MgCdZn4O6 (P3)

MgCdZn4O6 was derived from MgZn2O3 (P31m; itself made from ZnO by substitution) by replacing 50% of the Mg by Cd in an ordered pattern.

The geometry is from PBEsol (VASP, 520 eV cutoff) under symmetry constraints. Single-point runs followed with G0W0@PBE (VASP). Values from the machine-learned potential MACE-MPA-0 follow a separate relaxation.

Computing times, on virtual CPUs of a shared server
Method | k-points | One run
PBEsol (VASP) | 5×5×5 | not given
r2SCAN (GPAW) | 5×5×5 | 7.8 min on 8 CPUs
HSE06@PBE (GPAW) | 3×3×3 | 4.4 min on 4 CPUs
G0W0@PBE (VASP) | 2×2×2 | not given
MACE-MPA-0 | n/a | under 1 s on 1 CPU
One run is the wall time to compute the 12-atom cell from scratch, at fixed geometry with those k-points, plus any analysis of its bands, orbitals and charges, which differs between methods.

The G0W0@PBE gap is rough, as its k-mesh is coarse.

Trigonal, P3 (No. 143), with a = 5.724 Å, c = 5.284 Å
O 3d (0.3043, 0.3347, 0.127), 1c (2/3, 1/3, 0.582), 1b (1/3, 2/3, 0.625), 1a (0, 0, 0.624)
Cd 1c (2/3, 1/3, 0.005)
Mg 1b (1/3, 2/3, 0.999)
Zn 3d (0.3251, 0.3331, 0.500), 1a (0, 0, 0.001)

Property | Method and value
Band gap (eV) | PBEsol gives 0.83, G0W0@PBE gives 1.92
Formation energy (eV/atom) | PBEsol gives −1.610, MACE-MPA-0 gives −1.694
Volume per atom (Å³) | PBEsol gives 12.49, MACE-MPA-0 gives 13.02
Bulk modulus (GPa) | PBEsol gives 133, MACE-MPA-0 gives 115
Harmonic-mean electron mass (m_e) | PBEsol gives 0.158
Harmonic-mean hole mass (m_e) | PBEsol gives 0.48

In PBEsol the gap is direct; the valence edge is mainly O p; the conduction edge is mainly Zn s and O s. The hybrid HSE06@PBE in the program GPAW disagrees on the band gap, giving 2.61 eV.

At 0 K, PBEsol finds no imaginary vibration at the zone centre. Its PBEsol energy of mixing from MgZn2O3 and CdZn2O3 in the P31m structure is −6 meV/atom.